Relaxed structures: MgSn3Zn2O6

In MgSn3Zn2O6, every Sn atom was replaced by Ge or Hg. Each began in the structure of MgSn3Zn2O6, and the atoms and the lattice relaxed within its symmetry.

MgSn3Zn2O6 (P3m1), unstable to distortion according to a learned potential, relaxed in rVV10:
{"group": "P3m1", "cell": {"a": 3.404, "c": 19.173}, "sites": [["Mg", "1a", 0, 0, 0.686], ["O", "1a", 0, 0, 0.2362], ["O", "1a", 0, 0, 0.5755], ["O", "1a", 0, 0, 0.8198], ["O", "1c", "2/3", "1/3", 0.0318], ["O", "1c", "2/3", "1/3", 0.3648], ["O", "1c", "2/3", "1/3", 0.6963], ["Sn", "1a", 0, 0, 0.9741], ["Sn", "1c", "2/3", "1/3", 0.1802], ["Sn", "1c", "2/3", "1/3", 0.5194], ["Zn", "1a", 0, 0, 0.3491], ["Zn", "1c", "2/3", "1/3", 0.8059]]}

MgGe3Zn2O6 (P3m1), unstable to distortion according to a learned potential, relaxed in rVV10:
{"group": "P3m1", "cell": {"a": 3.312, "c": 18.676}, "sites": [["Ge", "1a", 0, 0, 0.9808], ["Ge", "1c", "2/3", "1/3", 0.18], ["Ge", "1c", "2/3", "1/3", 0.5178], ["Mg", "1a", 0, 0, 0.6816], ["O", "1a", 0, 0, 0.2292], ["O", "1a", 0, 0, 0.5674], ["O", "1a", 0, 0, 0.8301], ["O", "1c", "2/3", "1/3", 0.031], ["O", "1c", "2/3", "1/3", 0.3666], ["O", "1c", "2/3", "1/3", 0.6963], ["Zn", "1a", 0, 0, 0.3472], ["Zn", "1c", "2/3", "1/3", 0.8113]]}

MgGe3Zn2O6 (P3m1), held on the lattice of MgSn3Zn2O6, relaxed in rVV10:
{"group": "P3m1", "cell": {"a": 3.404, "c": 19.174}, "sites": [["Ge", "1a", 0, 0, 0.981], ["Ge", "1c", "2/3", "1/3", 0.1903], ["Ge", "1c", "2/3", "1/3", 0.5298], ["Mg", "1a", 0, 0, 0.6849], ["O", "1a", 0, 0, 0.233], ["O", "1a", 0, 0, 0.572], ["O", "1a", 0, 0, 0.8135], ["O", "1c", "2/3", "1/3", 0.0249], ["O", "1c", "2/3", "1/3", 0.3624], ["O", "1c", "2/3", "1/3", 0.6909], ["Zn", "1a", 0, 0, 0.3522], ["Zn", "1c", "2/3", "1/3", 0.8044]]}
